Relaxed structures: NiCu4Al5

Films of NiCu4Al5 with (010) faces were cut to different thicknesses. Each has the bulk's composition, and bare surfaces. Indices refer to the conventional cell of the ordered crystal (Cm). The in-plane lattice was held at the bulk's, and all atoms relaxed.

The (010) surface of NiCu4Al5 (Cm), 4.1 Å film, relaxed in PBE:
20
Lattice="9.938 0 0 -0.0262 6.8395 0 0 0 15.0389" pbc="T T F"
Cu 6.005 1.026 6.442
Al 9.871 3.444 6.395
Cu 4.053 5.778 6.414
Al 1.078 6.06 6.429
Al 8.669 0.853 6.454
Cu 4.959 3.384 6.453
Cu 2.397 3.745 6.487
Al 6.539 5.369 6.529
Al 3.446 1.4 6.63
Ni 7.512 3.139 6.77
Ni 2.53 6.559 8.269
Al 8.402 4.82 8.409
Al 1.583 1.95 8.51
Al 4.915 0.024 8.644
Cu 7.379 0.325 8.552
Cu 9.035 2.358 8.625
Al 6.06 2.641 8.609
Al 3.687 4.273 8.585
Cu 1.023 4.446 8.596
Cu -0.023 6.803 8.586

The (010) surface of NiCu4Al5 (Cm), 6.1 Å film, relaxed in PBE:
30
Lattice="9.938 0 0 -0.0262 6.8395 0 0 0 17.0777" pbc="T T F"
Al 8.675 0.837 6.396
Al 9.848 3.508 6.411
Cu 6.021 1.024 6.489
Cu 4.949 3.405 6.483
Cu 2.382 3.704 6.496
Al 6.537 5.365 6.508
Cu 3.953 5.785 6.467
Al 1.261 6.131 6.468
Ni 7.507 3.136 6.623
Al 3.444 1.412 6.682
Cu 7.413 0.095 8.539
Al 1.492 2.082 8.539
Cu 8.923 2.231 8.539
Al 6.178 2.584 8.539
Al 3.672 4.31 8.539
Cu 1.018 4.554 8.539
Al 8.337 4.639 8.539
Ni 2.534 6.741 8.539
Al 4.949 6.789 8.539
Cu 9.887 6.793 8.539
Al 3.444 1.412 10.396
Ni 7.507 3.136 10.455
Cu 6.021 1.024 10.589
Cu 4.949 3.405 10.595
Cu 2.382 3.704 10.582
Al 6.537 5.365 10.57
Cu 3.953 5.785 10.611
Al 1.261 6.131 10.61
Al 8.675 0.837 10.682
Al 9.848 3.508 10.666
